Monoclinic Sr2CaNbO6 from first principles

The starting structure is a calculated one from the Alexandria database (agm002303383).

We optimised the atoms and lattice with plane-wave r2SCAN in VASP, keeping the symmetry. For comparison we relaxed it with PBEsol (Quantum ESPRESSO) and the machine-learned potential MACE-MPA-0.

Computing times, on virtual CPUs of a shared Intel Xeon server
Method | k-points | One run
r2SCAN (VASP) | 7×7×6 | not given
r2SCAN (GPAW) | 7×7×6 | 8.9 min on 8 CPUs
PBEsol (Quantum ESPRESSO) | 7×7×6 | not given
MACE-MPA-0 | n/a | under 1 s on 1 CPU
One run is the wall time to compute the 10-atom cell from scratch, at fixed geometry with those k-points, plus any analysis of its bands, orbitals and charges, which differs between methods.

A machine-learned potential finds that this structure, once disturbed, distorts and gains at least 14 meV per atom. The density of states is a broadened average over interpolated bands, and can be 20% or more from the value at the Fermi level itself.

Property | Method and value
Formation energy (eV/atom) | r2SCAN gives −2.994, PBEsol gives −2.807, MACE-MPA-0 gives −2.852
Volume per atom (Å³) | r2SCAN gives 14.45, PBEsol gives 14.14, MACE-MPA-0 gives 14.84
Density of states at E_F (states/eV per atom) | r2SCAN gives 1.10, PBEsol gives 1.11

It has no band gap in r2SCAN, and the states at the Fermi level are mainly O p. The hybrid HSE06 in the program VASP has no result, as it failed a test of convergence.

At 0 K, MACE-MPA-0 finds it unstable against strain.

The crystal is monoclinic (C2/m). Its primitive cell in POSCAR format:
Sr2CaNbO6
1.0
5.0588 -2.9338 -0.0136
5.0588 2.9338 -0.0136
-3.3529 0 4.8771
O Ca Sr Nb
6 1 2 1
Direct
0.2723 0.2723 0.1756
0.7277 0.7277 0.8244
0.7908 0.319 0.326
0.2092 0.681 0.674
0.681 0.2092 0.674
0.319 0.7908 0.326
0 0 0
0.2469 0.2469 0.731
0.7531 0.7531 0.269
0.5 0.5 0.5